TaSn2S2Se4 (Cm)

The starting structure is that of SnSe2 (P-3m1), with 1/3 of the Sn replaced by Ta and 1/3 of the Se replaced by S in one ordered arrangement.

We optimised the atoms and lattice with plane-wave r2SCAN+D3(BJ), keeping the symmetry. For comparison we relaxed it with the hybrid HSE06+D3(BJ) and rVV10.

Computing times, on virtual CPUs of a shared AMD EPYC server
Method | k-points | One run
r2SCAN+D3(BJ) | 6×6×5 | 2.4 min on 1 CPU
rVV10 | 6×6×5 | 84 s on 1 CPU
r2SCAN | 6×6×5 | 90 s on 1 CPU
HSE06+D3(BJ) | 6×6×5 | 98 s on 6 CPUs
One run is the wall time to compute the 9-atom cell from scratch, at fixed geometry with those k-points, plus any analysis of its bands, orbitals and charges, which differs between methods.

The formation energy's elemental references include the S8 molecule. HSE06+D3(BJ): In tests on layered crystals, this functional made a layer's own lattice about 1% too small, and put the layers about 3% too close. HSE06+D3(BJ) tends to make a metal's bands too wide and its moments too large, so a GGA is often nearer to measurement. The density of states is a broadened average over interpolated bands, and can be 20% or more from the value at the Fermi level itself.

Formation energy (eV/atom): r2SCAN+D3(BJ) gives −0.647, HSE06+D3(BJ) gives −0.622, rVV10 gives −0.536
Volume per atom (Å³): r2SCAN+D3(BJ) gives 25.08, HSE06+D3(BJ) gives 23.49, rVV10 gives 26.09
Bulk modulus (GPa): r2SCAN+D3(BJ) gives 33, rVV10 gives 32
Density of states at E_F (states/eV per atom): r2SCAN+D3(BJ) gives 0.20, HSE06+D3(BJ) gives 0.17, rVV10 gives 0.25
Shear modulus (GPa): r2SCAN+D3(BJ) gives 19, rVV10 gives 15
Highest phonon at Γ (cm⁻¹): rVV10 gives 346

It has no band gap in r2SCAN+D3(BJ), and the states at the Fermi level are mainly Ta d, Se p and Sn s. It has none in HSE06+D3(BJ) either.

At 0 K, rVV10 finds no imaginary vibration at the zone centre.

The crystal is monoclinic (Cm). Its primitive cell in extended XYZ format, in Å:
9
Lattice="3.2819 -5.6424 -0.0042 3.2819 5.6424 -0.0042 -0.0077 0 6.0958" pbc="T T T"
S 4.33 -3.823 4.658
S 4.33 3.823 4.658
Se 2.284 3.925 1.501
Se 4.399 0 4.522
Se 1.989 0 1.518
Se 2.284 -3.925 1.501
Sn 3.281 1.883 0.114
Sn 3.281 -1.883 0.114
Ta 0.047 0 5.763